Relaxed structures: SrAl

In SrAl, every Sr atom was replaced by Ca or Ba. Each began in the structure of SrAl, and the atoms and the lattice relaxed within its symmetry.

SrAl (Cmcm), relaxed in PBEsol (VASP):
{"group": "Cmcm", "cell": {"a": 4.782, "b": 12.049, "c": 4.524}, "sites": [["Al", "4c", 0, 0.4422, 0.75], ["Sr", "4c", 0, 0.1439, 0.75]]}

SrAl (Cmcm), relaxed in LDA (GPAW):
{"group": "Cmcm", "cell": {"a": 4.72, "b": 11.846, "c": 4.48}, "sites": [["Al", "4c", 0, 0.4416, 0.75], ["Sr", "4c", 0, 0.1444, 0.75]]}

SrAl (Cmcm), relaxed in MS1 (VASP) (doubtful: it relaxed to a cell whose proportions differ from the given one's by over 8%):
{"group": "Cmcm", "cell": {"a": 4.574, "b": 12.787, "c": 4.588}, "sites": [["Al", "4c", 0, 0.4427, 0.25], ["Sr", "4c", 0, 0.1464, 0.25]]}

CaAl (Cmcm), unstable to distortion according to a learned potential, relaxed in PBEsol (VASP):
{"group": "Cmcm", "cell": {"a": 3.796, "b": 12.009, "c": 4.574}, "sites": [["Al", "4c", 0, 0.4369, 0.25], ["Ca", "4c", 0, 0.1547, 0.25]]}

CaAl (Cmcm), unstable to distortion according to a learned potential, relaxed in r2SCAN (GPAW) (doubtful: it relaxed to a cell whose proportions differ from the given one's by over 8%):
{"group": "Cmcm", "cell": {"a": 4.225, "b": 11.778, "c": 4.49}, "sites": [["Al", "4c", 0, 0.437, 0.25], ["Ca", "4c", 0, 0.1478, 0.25]]}

BaAl (Cmcm), relaxed in PBEsol (VASP):
{"group": "Cmcm", "cell": {"a": 5.299, "b": 11.614, "c": 4.635}, "sites": [["Al", "4c", 0, 0.4483, 0.75], ["Ba", "4c", 0, 0.1454, 0.75]]}

BaAl (Cmcm), relaxed in LDA (GPAW):
{"group": "Cmcm", "cell": {"a": 5.259, "b": 11.424, "c": 4.587}, "sites": [["Al", "4c", 0, 0.4485, 0.75], ["Ba", "4c", 0, 0.1464, 0.75]]}

BaAl (Cmcm), relaxed in r2SCAN (GPAW):
{"group": "Cmcm", "cell": {"a": 5.424, "b": 11.946, "c": 4.711}, "sites": [["Al", "4c", 0, 0.4506, 0.75], ["Ba", "4c", 0, 0.1449, 0.75]]}

BaAl (Cmcm), relaxed in MS1 (VASP) (doubtful: it relaxed to a cell whose proportions differ from the given one's by over 8%):
{"group": "Cmcm", "cell": {"a": 5.042, "b": 13.365, "c": 4.597}, "sites": [["Al", "4c", 0, 0.4482, 0.75], ["Ba", "4c", 0, 0.1432, 0.75]]}

CaAl (Cmcm), held on the lattice of SrAl, relaxed in PBEsol (VASP):
{"group": "Cmcm", "cell": {"a": 4.781, "b": 12.051, "c": 4.525}, "sites": [["Al", "4c", 0, 0.4403, 0.75], ["Ca", "4c", 0, 0.1382, 0.75]]}

CaAl (Cmcm), held on the lattice of SrAl, relaxed in r2SCAN (GPAW):
{"group": "Cmcm", "cell": {"a": 4.914, "b": 12.133, "c": 4.55}, "sites": [["Al", "4c", 0, 0.442, 0.75], ["Ca", "4c", 0, 0.1364, 0.75]]}

CaAl (Cmcm), held on the lattice of SrAl, relaxed in MS1 (VASP) (doubtful: it relaxed to a cell whose proportions differ from the given one's by over 8%):
{"group": "Cmcm", "cell": {"a": 4.572, "b": 12.786, "c": 4.588}, "sites": [["Al", "4c", 0, 0.442, 0.25], ["Ca", "4c", 0, 0.1429, 0.25]]}
